Computed properties of BeCd3Te2Se2 (Cmm2)

BeCd3Te2Se2 was derived from BeCd3Se4 (P-43m) by replacing 50% of the Se by Te in an ordered pattern.

HSE06: hybrid DFT (our DFT code), gave the structure
r2SCAN: meta-GGA DFT (our DFT code), relaxed for itself
Hartree-Fock+SOC: Hartree-Fock theory (our DFT code), relaxed for itself

Computing times, on virtual CPUs of a shared AMD EPYC server
Method | k-points | One run
HSE06 (our DFT code) | 4×4×4 | 91 s on 2 CPUs
r2SCAN (our DFT code) | 4×4×4 | 53 s on 1 CPU
MS2 (GPAW) | 4×4×4 | not given
Hartree-Fock+SOC (our DFT code) | 3×3×3 | 3.5 min on 12 CPUs
One run is the wall time to compute the 8-atom cell from scratch, at fixed geometry with those k-points, plus any analysis of its bands, orbitals and charges, which differs between methods. Semilocal runs correct the energies, forces and stresses of Hartree-Fock+SOC (our DFT code) for a coarse k-mesh, and a single run's time leaves them out.

Hartree-Fock is exact exchange with no correlation, and so no screening. Hartree-Fock typically makes a semiconductor's gap 5.9 eV too wide.

data_BeCd3Te2Se2
_symmetry_space_group_name_H-M 'Cmm2'
_symmetry_Int_Tables_number 35
_cell_length_a 8.578
_cell_length_b 8.723
_cell_length_c 6.089
_cell_angle_alpha 90
_cell_angle_beta 90
_cell_angle_gamma 90
loop_
_atom_site_label
_atom_site_fract_x
_atom_site_fract_y
_atom_site_fract_z
Be1 0 0 0.9742
Te1 0 0.2253 0.2238
Se1 0.2245 0 0.7728
Cd1 0 0.5 0.9927
Cd2 0.25 0.25 0.5199

Band gap (eV): HSE06 gives 1.74, r2SCAN gives 1.35, Hartree-Fock+SOC gives 6.84
Formation energy (eV/atom): HSE06 gives −0.634, r2SCAN gives −0.620
Volume per atom (Å³): HSE06 gives 28.47, r2SCAN gives 28.48, Hartree-Fock+SOC gives 30.83
Bulk modulus (GPa): Hartree-Fock+SOC gives 46
Harmonic-mean electron mass (m_e): r2SCAN gives 0.134
Shear modulus (GPa): Hartree-Fock+SOC gives 22

In HSE06 the gap is nearly direct. PBEsol+D3(BJ) in the program VASP disagrees on the formation energy, giving −0.370 eV/atom. The machine-learned potential MACE-MPA-0+D3(BJ) disagrees on the formation energy, giving −0.430 eV/atom.

At 0 K, HSE06 finds no imaginary vibration at the zone centre. Its HSE06 energy of mixing from BeCd3Se4 and BeCd3Te4 in the P-43m structure is +18 meV/atom.